Relaxed structures: MoReS2Te2

Biaxial strain was applied to MoReS2Te2 in the (0001) plane. Positive strain is tensile. Indices refer to the conventional cell of the ordered crystal (P3m1). The atoms and the rest of the lattice relaxed, so that the only stress is the imposed one.

MoReS2Te2 (P3m1), relaxed in PBE+D3(BJ) (VASP):
{"group": "P3m1", "cell": {"a": 3.282, "c": 25.973}, "sites": [["Mo", "1a", 0, 0, 0.1226], ["Mo", "1a", 0, 0, 0.6207], ["Re", "1c", "2/3", "1/3", 0.3751], ["Re", "1c", "2/3", "1/3", 0.8974], ["S", "1a", 0, 0, 0.4296], ["S", "1a", 0, 0, 0.9519], ["S", "1c", "2/3", "1/3", 0.064], ["S", "1c", "2/3", "1/3", 0.1813], ["Te", "1a", 0, 0, 0.2969], ["Te", "1a", 0, 0, 0.8193], ["Te", "1c", "2/3", "1/3", 0.5472], ["Te", "1c", "2/3", "1/3", 0.6941]]}

MoReS2Te2 (P3m1), +0.5% biaxial strain in the (0001) plane, relaxed in PBE+D3(BJ) (VASP):
{"group": "P3m1", "cell": {"a": 3.299, "c": 25.845}, "sites": [["Mo", "1a", 0, 0, 0.1228], ["Mo", "1a", 0, 0, 0.6208], ["Re", "1c", "2/3", "1/3", 0.3747], ["Re", "1c", "2/3", "1/3", 0.8973], ["S", "1a", 0, 0, 0.4292], ["S", "1a", 0, 0, 0.9518], ["S", "1c", "2/3", "1/3", 0.0642], ["S", "1c", "2/3", "1/3", 0.1816], ["Te", "1a", 0, 0, 0.2967], ["Te", "1a", 0, 0, 0.8194], ["Te", "1c", "2/3", "1/3", 0.5473], ["Te", "1c", "2/3", "1/3", 0.6943]]}

MoReS2Te2 (P3m1), +1% biaxial strain in the (0001) plane, relaxed in PBE+D3(BJ) (VASP):
{"group": "P3m1", "cell": {"a": 3.315, "c": 25.768}, "sites": [["Mo", "1a", 0, 0, 0.1228], ["Mo", "1a", 0, 0, 0.6211], ["Re", "1c", "2/3", "1/3", 0.3747], ["Re", "1c", "2/3", "1/3", 0.897], ["S", "1a", 0, 0, 0.429], ["S", "1a", 0, 0, 0.9513], ["S", "1c", "2/3", "1/3", 0.0642], ["S", "1c", "2/3", "1/3", 0.1816], ["Te", "1a", 0, 0, 0.297], ["Te", "1a", 0, 0, 0.8195], ["Te", "1c", "2/3", "1/3", 0.5475], ["Te", "1c", "2/3", "1/3", 0.6944]]}

MoReS2Te2 (P3m1), +1.5% biaxial strain in the (0001) plane, relaxed in PBE+D3(BJ) (VASP):
{"group": "P3m1", "cell": {"a": 3.331, "c": 25.675}, "sites": [["Mo", "1a", 0, 0, 0.1228], ["Mo", "1a", 0, 0, 0.6212], ["Re", "1c", "2/3", "1/3", 0.3747], ["Re", "1c", "2/3", "1/3", 0.8967], ["S", "1a", 0, 0, 0.4288], ["S", "1a", 0, 0, 0.9509], ["S", "1c", "2/3", "1/3", 0.0642], ["S", "1c", "2/3", "1/3", 0.1815], ["Te", "1a", 0, 0, 0.2973], ["Te", "1a", 0, 0, 0.8195], ["Te", "1c", "2/3", "1/3", 0.5477], ["Te", "1c", "2/3", "1/3", 0.6946]]}

MoReS2Te2 (P3m1), +1.5% biaxial strain in the (0001) plane, other dimensions held, relaxed in PBE+D3(BJ) (VASP):
{"group": "P3m1", "cell": {"a": 3.331, "c": 25.966}, "sites": [["Mo", "1a", 0, 0, 0.1229], ["Mo", "1a", 0, 0, 0.6212], ["Re", "1c", "2/3", "1/3", 0.3748], ["Re", "1c", "2/3", "1/3", 0.8965], ["S", "1a", 0, 0, 0.4284], ["S", "1a", 0, 0, 0.9501], ["S", "1c", "2/3", "1/3", 0.0649], ["S", "1c", "2/3", "1/3", 0.1811], ["Te", "1a", 0, 0, 0.298], ["Te", "1a", 0, 0, 0.8199], ["Te", "1c", "2/3", "1/3", 0.5484], ["Te", "1c", "2/3", "1/3", 0.6939]]}
